Relaxed structures: ZrTaC2

Films of ZrTaC2 with (010) faces were cut to different thicknesses. Each has the bulk's composition, and bare surfaces. Indices refer to the conventional cell of the ordered crystal (C2/m). On the cubic axes of the simpler crystal in which Zr and Ta aren't told apart, (010) is of the type {110}. The in-plane lattice was held at the bulk's, and all atoms relaxed.

ZrTaC2 (C2/m), relaxed in r2SCAN:
{"group": "C2/m", "cell": {"a": 10.727, "b": 3.235, "c": 5.61, "beta": 100.17}, "sites": [["C", "2a", 0, 0, 0], ["C", "2d", 0, 0.5, 0.5], ["C", "4i", 0.2469, 0, 0.7646], ["Ta", "4i", 0.123, 0.5, 0.875], ["Zr", "4i", 0.1267, 0, 0.3743]]}

The (010) surface of ZrTaC2 (C2/m), 4.8 Å film, relaxed in PBEsol:
24
Lattice="5.5712 0.0002 0 -1.8794 10.4887 0 0 0 16.2131" pbc="T T F"
C 2.786 0 6.43
C 0.717 2.601 6.51
C 2.975 7.888 6.51
Zr 2.843 3.917 6.566
C -0.94 5.244 6.617
Zr 0.849 6.572 6.566
Ta 4.647 1.281 6.7
Ta -0.955 9.208 6.7
C 0 0 8.107
Zr 1.853 1.329 8.107
C 3.755 2.617 8.107
Ta 0.017 3.936 8.107
C 1.846 5.244 8.107
Ta 3.674 6.553 8.107
C -0.063 7.872 8.107
Zr 1.838 9.16 8.107
Ta 4.647 1.281 9.513
Ta -0.955 9.208 9.513
Zr 2.843 3.917 9.647
C -0.94 5.244 9.596
Zr 0.849 6.572 9.647
C 0.717 2.601 9.703
C 2.975 7.888 9.703
C 2.786 0 9.783

The (010) surface of ZrTaC2 (C2/m), 4.8 Å film, relaxed in r2SCAN:
24
Lattice="5.611 -0.0005 0 -1.8941 10.5573 0 0 0 16.2131" pbc="T T F"
C 2.805 0 6.421
C 0.696 2.611 6.505
C 3.02 7.946 6.505
Zr 2.879 3.95 6.555
C -0.947 5.279 6.616
Zr 0.838 6.606 6.555
Ta 4.677 1.293 6.702
Ta -0.96 9.263 6.702
C 0 0 8.107
Zr 1.863 1.336 8.107
C 3.774 2.637 8.107
Ta 0.02 3.95 8.107
C 1.858 5.278 8.107
Ta 3.697 6.607 8.107
C -0.057 7.92 8.107
Zr 1.854 9.221 8.107
Ta 4.677 1.293 9.511
Ta -0.96 9.263 9.511
C -0.947 5.279 9.597
C 0.696 2.611 9.708
Zr 2.879 3.95 9.658
Zr 0.838 6.606 9.658
C 3.02 7.946 9.708
C 2.805 0 9.792

The (010) surface of ZrTaC2 (C2/m), 6.4 Å film, relaxed in PBEsol:
32
Lattice="5.5712 0.0002 0 -1.8794 10.4887 0 0 0 17.8194" pbc="T T F"
C 2.786 0 6.509
C 0.749 2.57 6.537
Zr 2.806 3.887 6.532
Zr 0.886 6.602 6.532
C 2.943 7.919 6.537
C -0.94 5.244 6.589
Ta 4.637 1.277 6.787
Ta -0.945 9.212 6.787
Ta 0.009 3.941 7.953
C 1.846 5.244 7.951
Ta 3.683 6.548 7.953
C 0 0 8.143
Zr 1.856 1.319 8.087
C 3.755 2.609 8.063
C -0.063 7.88 8.063
Zr 1.835 9.17 8.087
Zr 2.775 3.925 9.732
C -0.94 5.244 9.676
Zr 0.917 6.564 9.732
C 0.877 2.635 9.756
C 2.815 7.853 9.756
C 2.786 0 9.868
Ta 4.623 1.303 9.866
Ta -0.931 9.186 9.866
Ta -0.005 3.968 11.033
Ta 3.697 6.521 11.033
C 0 0 11.23
Zr 1.826 1.358 11.287
C 3.883 2.675 11.282
C 1.846 5.244 11.31
C -0.191 7.814 11.282
Zr 1.866 9.131 11.287

The (010) surface of ZrTaC2 (C2/m), 6.4 Å film, relaxed in r2SCAN:
32
Lattice="5.611 -0.0005 0 -1.8941 10.5573 0 0 0 17.8194" pbc="T T F"
C 2.805 0 6.508
C 0.742 2.587 6.531
Zr 2.824 3.911 6.509
Zr 0.893 6.646 6.509
C 2.975 7.97 6.531
C -0.947 5.279 6.578
Ta 4.664 1.286 6.783
Ta -0.948 9.27 6.783
Ta 0.007 3.967 7.921
C 1.858 5.278 7.923
Ta 3.71 6.59 7.921
C 3.781 2.627 8.044
C -0.064 7.93 8.044
C 0 0 8.126
Zr 1.866 1.328 8.075
Zr 1.851 9.229 8.075
Zr 2.798 3.95 9.745
C -0.947 5.279 9.694
Zr 0.919 6.606 9.745
C 0.883 2.651 9.775
C 2.834 7.906 9.775
C 2.805 0 9.896
Ta 4.657 1.311 9.898
Ta -0.941 9.246 9.898
Ta -0.001 3.992 11.036
Ta 3.717 6.565 11.036
C 0 0 11.241
Zr 1.84 1.367 11.31
C 3.922 2.691 11.289
C 1.858 5.278 11.311
C -0.206 7.866 11.289
Zr 1.877 9.189 11.31

The (010) surface of ZrTaC2 (C2/m), 8.0 Å film, relaxed in PBEsol:
40
Lattice="5.5712 0.0002 0 -1.8794 10.4887 0 0 0 19.4257" pbc="T T F"
C 2.786 0 6.463
C 0.726 2.598 6.534
C 2.966 7.89 6.534
Zr 2.84 3.911 6.564
C -0.94 5.244 6.635
Zr 0.851 6.578 6.564
Ta 4.649 1.289 6.753
Ta -0.957 9.199 6.753
Ta 0.014 3.937 8.045
C 1.846 5.244 7.992
Ta 3.678 6.551 8.045
C 0 0 8.112
Zr 1.858 1.327 8.069
C 3.761 2.612 8.079
C -0.069 7.877 8.079
Zr 1.834 9.161 8.069
C 2.786 0 9.713
Ta 4.642 1.303 9.713
C 0.852 2.642 9.713
Zr 2.784 3.926 9.713
C -0.94 5.244 9.713
Zr 0.908 6.563 9.713
C 2.84 7.847 9.713
Ta -0.95 9.186 9.713
C 0 0 11.314
C 3.761 2.612 11.347
C -0.069 7.877 11.347
Zr 1.858 1.327 11.357
Ta 0.014 3.937 11.381
C 1.846 5.244 11.433
Ta 3.678 6.551 11.381
Zr 1.834 9.161 11.357
Ta 4.649 1.289 12.673
Ta -0.957 9.199 12.673
C -0.94 5.244 12.791
C 0.726 2.598 12.891
Zr 2.84 3.911 12.862
Zr 0.851 6.578 12.862
C 2.966 7.89 12.891
C 2.786 0 12.962

The (010) surface of ZrTaC2 (C2/m), 8.0 Å film, relaxed in r2SCAN:
40
Lattice="5.611 -0.0005 0 -1.8941 10.5573 0 0 0 19.4257" pbc="T T F"
C 2.805 0 6.449
C 0.71 2.612 6.519
Zr 2.873 3.941 6.54
Zr 0.843 6.615 6.54
C 3.007 7.944 6.519
C -0.947 5.279 6.626
Ta 4.682 1.301 6.741
Ta -0.965 9.256 6.741
Ta 0.018 3.956 8.023
C 1.858 5.278 7.968
Ta 3.699 6.601 8.023
C 0 0 8.093
Zr 1.871 1.334 8.052
C 3.789 2.626 8.064
C -0.072 7.93 8.064
Zr 1.846 9.223 8.052
C 2.805 0 9.713
Ta 4.675 1.311 9.713
C 0.854 2.662 9.713
Zr 2.808 3.95 9.713
C -0.947 5.279 9.713
Zr 0.908 6.606 9.713
C 2.863 7.895 9.713
Ta -0.958 9.246 9.713
C 0 0 11.333
Zr 1.871 1.334 11.374
C 3.789 2.626 11.362
Ta 0.018 3.956 11.402
Ta 3.699 6.601 11.402
C -0.072 7.93 11.362
Zr 1.846 9.223 11.374
C 1.858 5.278 11.457
Ta 4.682 1.301 12.684
Ta -0.965 9.256 12.684
C -0.947 5.279 12.8
C 0.71 2.612 12.907
Zr 2.873 3.941 12.885
Zr 0.843 6.615 12.885
C 3.007 7.944 12.907
C 2.805 0 12.977
